Relaxed structures: C3Se8

Hydrostatic pressure was applied to C3Se8. The atoms and the lattice relaxed at each pressure.

C3Se8 (P-1), at 0.5 GPa, relaxed in r2SCAN+D3(BJ) (VASP):
{"group": "P-1", "cell": {"a": 4.413, "b": 9.634, "c": 12.268, "alpha": 102.77, "beta": 95.49, "gamma": 92.93}, "sites": [["C", "2i", 0.1462, 0.4641, 0.3115], ["C", "2i", 0.1879, 0.297, 0.6814], ["C", "2i", 0.2238, 0.3653, 0.7914], ["Se", "2i", 0.0319, 0.5373, 0.8328], ["Se", "2i", 0.0575, 0.6217, 0.4191], ["Se", "2i", 0.0897, 0.9392, 0.6552], ["Se", "2i", 0.1743, 0.1224, 0.9459], ["Se", "2i", 0.3543, 0.922, 0.8281], ["Se", "2i", 0.3769, 0.3273, 0.3468], ["Se", "2i", 0.3812, 0.131, 0.6136], ["Se", "2i", 0.4722, 0.3117, 0.9095]]}

C3Se8 (P-1), at 0.5 GPa, relaxed in rev-vdW-DF2 (VASP):
{"group": "P-1", "cell": {"a": 4.366, "b": 9.618, "c": 12.184, "alpha": 103.06, "beta": 95.21, "gamma": 93.16}, "sites": [["C", "2i", 0.1484, 0.4635, 0.311], ["C", "2i", 0.192, 0.2967, 0.6803], ["C", "2i", 0.2316, 0.3664, 0.7912], ["Se", "2i", 0.0367, 0.5407, 0.8352], ["Se", "2i", 0.0614, 0.6231, 0.4215], ["Se", "2i", 0.0803, 0.9335, 0.6538], ["Se", "2i", 0.1769, 0.124, 0.9503], ["Se", "2i", 0.3584, 0.9161, 0.8302], ["Se", "2i", 0.3834, 0.325, 0.3469], ["Se", "2i", 0.3892, 0.1286, 0.6115], ["Se", "2i", 0.4918, 0.3116, 0.9083]]}

C3Se8 (P-1), at 1 GPa, relaxed in r2SCAN+D3(BJ) (VASP):
{"group": "P-1", "cell": {"a": 4.354, "b": 9.599, "c": 12.174, "alpha": 103.1, "beta": 95.2, "gamma": 93.09}, "sites": [["C", "2i", 0.1472, 0.4631, 0.311], ["C", "2i", 0.1897, 0.2975, 0.6812], ["C", "2i", 0.2263, 0.3668, 0.792], ["Se", "2i", 0.0333, 0.54, 0.8343], ["Se", "2i", 0.0577, 0.6216, 0.4199], ["Se", "2i", 0.0872, 0.9385, 0.6548], ["Se", "2i", 0.1743, 0.1243, 0.9478], ["Se", "2i", 0.3555, 0.9217, 0.8286], ["Se", "2i", 0.3802, 0.3262, 0.3467], ["Se", "2i", 0.385, 0.1305, 0.6127], ["Se", "2i", 0.4787, 0.3127, 0.9098]]}

C3Se8 (P-1), at 1 GPa, relaxed in rev-vdW-DF2 (VASP):
{"group": "P-1", "cell": {"a": 4.306, "b": 9.599, "c": 12.067, "alpha": 103.56, "beta": 94.52, "gamma": 93.2}, "sites": [["C", "2i", 0.1487, 0.4608, 0.3098], ["C", "2i", 0.1941, 0.2988, 0.6797], ["C", "2i", 0.2363, 0.37, 0.7917], ["Se", "2i", 0.0411, 0.546, 0.8371], ["Se", "2i", 0.0618, 0.6219, 0.4222], ["Se", "2i", 0.0764, 0.9357, 0.6545], ["Se", "2i", 0.1815, 0.1315, 0.9553], ["Se", "2i", 0.356, 0.9191, 0.832], ["Se", "2i", 0.3863, 0.3225, 0.3457], ["Se", "2i", 0.3924, 0.129, 0.6099], ["Se", "2i", 0.4957, 0.6862, 0.0936]]}

C3Se8 (P-1), at 1.5 GPa, relaxed in r2SCAN+D3(BJ) (VASP):
{"group": "P-1", "cell": {"a": 4.302, "b": 9.576, "c": 12.084, "alpha": 103.44, "beta": 94.82, "gamma": 93.24}, "sites": [["C", "2i", 0.1474, 0.4616, 0.3104], ["C", "2i", 0.1912, 0.2986, 0.6808], ["C", "2i", 0.2293, 0.3689, 0.7925], ["Se", "2i", 0.0362, 0.5433, 0.8357], ["Se", "2i", 0.058, 0.6211, 0.4206], ["Se", "2i", 0.0844, 0.9389, 0.6548], ["Se", "2i", 0.1758, 0.1278, 0.9503], ["Se", "2i", 0.3556, 0.9228, 0.8294], ["Se", "2i", 0.3824, 0.3248, 0.3462], ["Se", "2i", 0.3877, 0.1306, 0.6116], ["Se", "2i", 0.4864, 0.3142, 0.9093]]}

C3Se8 (P-1), at 1.5 GPa, relaxed in rev-vdW-DF2 (VASP):
{"group": "P-1", "cell": {"a": 4.261, "b": 9.582, "c": 11.95, "alpha": 103.99, "beta": 93.63, "gamma": 93.18}, "sites": [["C", "2i", 0.149, 0.4581, 0.3081], ["C", "2i", 0.194, 0.3002, 0.6787], ["C", "2i", 0.2409, 0.3728, 0.7915], ["Se", "2i", 0.0464, 0.5507, 0.8391], ["Se", "2i", 0.0641, 0.6207, 0.4226], ["Se", "2i", 0.0699, 0.9378, 0.6565], ["Se", "2i", 0.1872, 0.1407, 0.9615], ["Se", "2i", 0.3493, 0.9225, 0.8349], ["Se", "2i", 0.389, 0.3197, 0.3436], ["Se", "2i", 0.3914, 0.1285, 0.6074], ["Se", "2i", 0.4814, 0.6855, 0.0975]]}

C3Se8 (P-1), at 2 GPa, relaxed in r2SCAN+D3(BJ) (VASP):
{"group": "P-1", "cell": {"a": 4.258, "b": 9.551, "c": 12.008, "alpha": 103.72, "beta": 94.48, "gamma": 93.33}, "sites": [["C", "2i", 0.1476, 0.4601, 0.3097], ["C", "2i", 0.1927, 0.2996, 0.6805], ["C", "2i", 0.2321, 0.3707, 0.7929], ["Se", "2i", 0.0387, 0.5463, 0.837], ["Se", "2i", 0.0581, 0.6204, 0.4211], ["Se", "2i", 0.0823, 0.9393, 0.655], ["Se", "2i", 0.1776, 0.1307, 0.9526], ["Se", "2i", 0.3561, 0.9234, 0.8301], ["Se", "2i", 0.3844, 0.3233, 0.3458], ["Se", "2i", 0.3905, 0.1306, 0.6106], ["Se", "2i", 0.4937, 0.3151, 0.9086]]}

C3Se8 (P-1), at 2 GPa, relaxed in rev-vdW-DF2 (VASP):
{"group": "P-1", "cell": {"a": 4.218, "b": 9.561, "c": 11.883, "alpha": 104.26, "beta": 93.37, "gamma": 93.3}, "sites": [["C", "2i", 0.1492, 0.4569, 0.3075], ["C", "2i", 0.1953, 0.3012, 0.6785], ["C", "2i", 0.2432, 0.3743, 0.792], ["Se", "2i", 0.0481, 0.5532, 0.8404], ["Se", "2i", 0.0639, 0.6202, 0.4231], ["Se", "2i", 0.0676, 0.9382, 0.6565], ["Se", "2i", 0.1873, 0.1434, 0.9637], ["Se", "2i", 0.3487, 0.9233, 0.8358], ["Se", "2i", 0.3911, 0.3184, 0.3432], ["Se", "2i", 0.3942, 0.1287, 0.6067], ["Se", "2i", 0.475, 0.6849, 0.0981]]}
